Relaxed structures: Nb2V3Mo2

Films of Nb2V3Mo2 with (0001) faces were cut to different thicknesses. Each has the bulk's composition, and bare surfaces. Indices refer to the conventional cell of the ordered crystal (R-3m). The in-plane lattice was held at the bulk's, and all atoms relaxed.

Nb2V3Mo2 (R-3m), relaxed in r2SCAN (VASP):
{"group": "R-3m", "cell": {"a": 4.439, "c": 18.834}, "sites": [["Mo", "6c", 0, 0, 0.2835], ["Nb", "6c", 0, 0, 0.4268], ["V", "3a", 0, 0, 0], ["V", "6c", 0, 0, 0.1462]]}

Nb2V3Mo2 (R-3m), relaxed in PBEsol (Quantum ESPRESSO):
{"group": "R-3m", "cell": {"a": 4.392, "c": 18.702}, "sites": [["Mo", "6c", 0, 0, 0.2837], ["Nb", "6c", 0, 0, 0.4269], ["V", "3a", 0, 0, 0], ["V", "6c", 0, 0, 0.1455]]}

The (0001) surface of Nb2V3Mo2 (R-3m), 6.2 Å film, spin-polarized, relaxed in r2SCAN (VASP):
7
Lattice="4.4394 0 0 -2.2197 3.8447 0 0 0 18.4459" pbc="T T F"
V 0 2.563 6.627
Nb 2.22 1.282 7.458
Mo 0 0 8.335
V 0 2.563 9.223
Mo 2.22 1.282 10.111
Nb 0 0 10.988
V 0 2.563 11.819

The (0001) surface of Nb2V3Mo2 (R-3m), 6.2 Å film, spin-polarized, relaxed in PBEsol (Quantum ESPRESSO):
7
Lattice="4.3921 0 0 -2.1961 3.8037 0 0 0 18.4459" pbc="T T F"
V 0 2.536 6.841
Nb 2.196 1.268 7.467
Mo 0 0 8.307
V 0 2.536 9.223
Mo 2.196 1.268 10.139
Nb 0 0 10.978
V 0 2.536 11.604

The (0001) surface of Nb2V3Mo2 (R-3m), 12.5 Å film, relaxed in r2SCAN (VASP):
14
Lattice="4.4394 0 0 -2.2197 3.8447 0 0 0 24.6847" pbc="T T F"
V 0 2.563 6.898
Nb 2.22 1.282 7.498
Mo 0 0 8.229
V 0 2.563 9.233
Mo 2.22 1.282 10.127
Nb 0 0 11.004
V 0 2.563 11.955
V 2.22 1.282 12.73
Nb 0 0 13.681
Mo 0 2.563 14.557
V 2.22 1.282 15.451
Mo 0 0 16.456
Nb 0 2.563 17.187
V 2.22 1.282 17.786

The (0001) surface of Nb2V3Mo2 (R-3m), 12.5 Å film, relaxed in PBEsol (Quantum ESPRESSO):
14
Lattice="4.3921 0 0 -2.1961 3.8037 0 0 0 24.6847" pbc="T T F"
V 0 2.536 6.931
Nb 2.196 1.268 7.522
Mo 0 0 8.263
V 0 2.536 9.253
Mo 2.196 1.268 10.141
Nb 0 0 11.011
V 0 2.536 11.946
V 2.196 1.268 12.738
Nb 0 0 13.674
Mo 0 2.536 14.544
V 2.196 1.268 15.432
Mo 0 0 16.421
Nb 0 2.536 17.162
V 2.196 1.268 17.754

The (0001) surface of Nb2V3Mo2 (R-3m), 18.7 Å film, relaxed in r2SCAN (VASP):
21
Lattice="4.4394 0 0 -2.2197 3.8447 0 0 0 30.9234" pbc="T T F"
V 0 2.563 6.857
Nb 2.22 1.282 7.453
Mo 0 0 8.188
V 0 2.563 9.197
Mo 2.22 1.282 10.084
Nb 0 0 10.972
V 0 2.563 11.911
V 2.22 1.282 12.69
Nb 0 0 13.693
Mo 0 2.563 14.522
V 2.22 1.282 15.462
Mo 0 0 16.401
Nb 0 2.563 17.231
V 2.22 1.282 18.233
V 0 0 19.012
Nb 0 2.563 19.951
Mo 2.22 1.282 20.839
V 0 0 21.726
Mo 0 2.563 22.735
Nb 2.22 1.282 23.47
V 0 0 24.067

The (0001) surface of Nb2V3Mo2 (R-3m), 18.7 Å film, relaxed in PBEsol (Quantum ESPRESSO):
21
Lattice="4.3921 0 0 -2.1961 3.8037 0 0 0 30.9234" pbc="T T F"
V 0 2.536 6.909
Nb 2.196 1.268 7.502
Mo 0 0 8.247
V 0 2.536 9.237
Mo 2.196 1.268 10.119
Nb 0 0 10.999
V 0 2.536 11.924
V 2.196 1.268 12.724
Nb 0 0 13.701
Mo 0 2.536 14.531
V 2.196 1.268 15.462
Mo 0 0 16.392
Nb 0 2.536 17.223
V 2.196 1.268 18.199
V 0 0 18.999
Nb 0 2.536 19.924
Mo 2.196 1.268 20.804
V 0 0 21.687
Mo 0 2.536 22.676
Nb 2.196 1.268 23.422
V 0 0 24.015
